Crystal record: Y2Ir2Co (Immm)

The starting structure is a calculated one from the Alexandria database (agm002370031).

VASP relaxed the cell in PBEsol, with PBE PAW potentials (Co, Y_sv, Ir), a 450 eV cutoff, Gaussian smearing of 0.1 eV. A copy was also relaxed with the machine-learned potential PET-OMat-S.

Computing times, on virtual CPUs of a shared Intel Xeon server
Method | k-points | One run
PBEsol (VASP) | 10×10×10 | not given
TPSS (VASP) | 10×10×10 | not given
PET-OMat-S | n/a | under 1 s on 1 CPU
PBEsol+DMFT (w2dynamics) | 10×10×10 | 8.7 min on 8 CPUs
One run is the wall time to compute the 5-atom cell from scratch, at fixed geometry with those k-points, plus any analysis of its bands, orbitals and charges, which differs between methods. DMFT's k-points and times are for primitive cells, which can have fewer atoms, and one run covers its bands and all the iterations of its loop.

The anisotropy is the energy with the spins across an axis, as a mean over such directions, less that with them along it. Here that axis is the orthorhombic axis of 8.37 Å. It is the spin-orbit part alone, with no dipolar or shape energy, for a perfectly ordered crystal at 0 K, from the magnetic force theorem on a finer k-mesh than the one listed (in the first method, 19×19×19). In tests on 17 metals, PBEsol gave the measured sign for 16, but came within a factor of two for only 10. Bulk Y2Ir2Co was computed with parallel spins. At its relaxed geometry under PBEsol, one antiparallel start ends about 30 meV per magnetic atom higher, and no other order was tried.

data_Y2Ir2Co
_symmetry_space_group_name_H-M 'Immm'
_symmetry_Int_Tables_number 71
_cell_length_a 4.096
_cell_length_b 5.464
_cell_length_c 8.369
_cell_angle_alpha 90
_cell_angle_beta 90
_cell_angle_gamma 90
loop_
_atom_site_label
_atom_site_fract_x
_atom_site_fract_y
_atom_site_fract_z
Co1 0.5 0 0
Y1 0 0 0.2997
Ir1 0 0.2554 0

Method | Formation energy (eV/atom) | Spin moment per atom (μB) | Volume per atom (Å³) | Magnetocrystalline anisotropy (positive for an easy axis), in meV/atom
PBEsol | −0.570 | 0.22 | 18.73 | 0.449
PET-OMat-S | −0.610 | n/a | 19.48 | n/a

It has no band gap in PBEsol, and the states at the Fermi level are mainly Co d and Ir d. In GPAW, PBEsol gives a magnetocrystalline anisotropy (positive for an easy axis) of 0.503 meV/atom. Dynamical mean-field theory (PBEsol+DMFT in w2dynamics; U = 7.3 eV and J = 0.88 eV on Co d) describes the paramagnet at 600 K. Such results depend on U and J. The paramagnet is a metal whose quasiparticles are damped, so its mass enhancement is rough. It has a mass enhancement of 2.4 and unscreened d moments of up to 1.0 μB.

At 0 K, PET-OMat-S finds no imaginary vibration in a supercell of 40 atoms.